TaTiNb2Re4 (P2/m)

TaTiNb2Re4 was derived from TiNbW2 (C2/m; itself made from W by substitution) by replacing W by Re, then making a 1 + 1 superlattice of Ti and Ta (100) planes ({10-10} on the underlying hexagonal axes).

How was it computed?
r2SCAN: meta-GGA DFT (VASP), gave the structure
PBEsol: plane-wave DFT (VASP), relaxed for itself
MACE-MPA-0: machine-learned potential, relaxed for itself
LAK: meta-GGA DFT (VASP), relaxed for itself

Computing times, on virtual CPUs of a shared server
Method | k-points | One run
r2SCAN (VASP) | 13×7×4 | not given
r2SCAN (GPAW) | 13×7×4 | 5.9 min on 8 CPUs
PBEsol (VASP) | 13×7×4 | not given
LAK (VASP) | 13×7×4 | not given
MACE-MPA-0 | n/a | under 1 s on 1 CPU
One run is the wall time to compute the 8-atom cell from scratch, at fixed geometry with those k-points, plus any analysis of its bands, orbitals and charges, which differs between methods.

The density of states is a broadened average over interpolated bands, and can be 20% or more from the value at the Fermi level itself.

What does the calculation predict?
Property | r2SCAN | PBEsol | MACE-MPA-0 | LAK
Formation energy (eV/atom) | −0.278 | −0.226 | −0.212 | −0.308
Volume per atom (Å³) | 15.87 | 15.57 | 16.00 | 16.38
Bulk modulus (GPa) | n/a | n/a | 298 | n/a
Density of states within 0.4 eV of E_F (states/eV per atom) | 0.51 | 0.55 | n/a | 0.48

It has no band gap in r2SCAN.

What is known of its stability?
At 0 K, MACE-MPA-0 finds no imaginary vibration in a supercell of 64 atoms.

Where are the atoms?
The crystal is monoclinic (P2/m). Its primitive cell in POSCAR format:
TaTiNb2Re4
1.0
0 2.7705 0.0016
0 0.842 5.1768
8.8536 0 0
Ta Ti Nb Re
1 1 2 4
Direct
0 0 0
0.5 0.5 0.5
0 0 0.5
0.5 0.5 0
0.2469 0.2531 0.7476
0.7531 0.7469 0.2524
0.2469 0.2531 0.2524
0.7531 0.7469 0.7476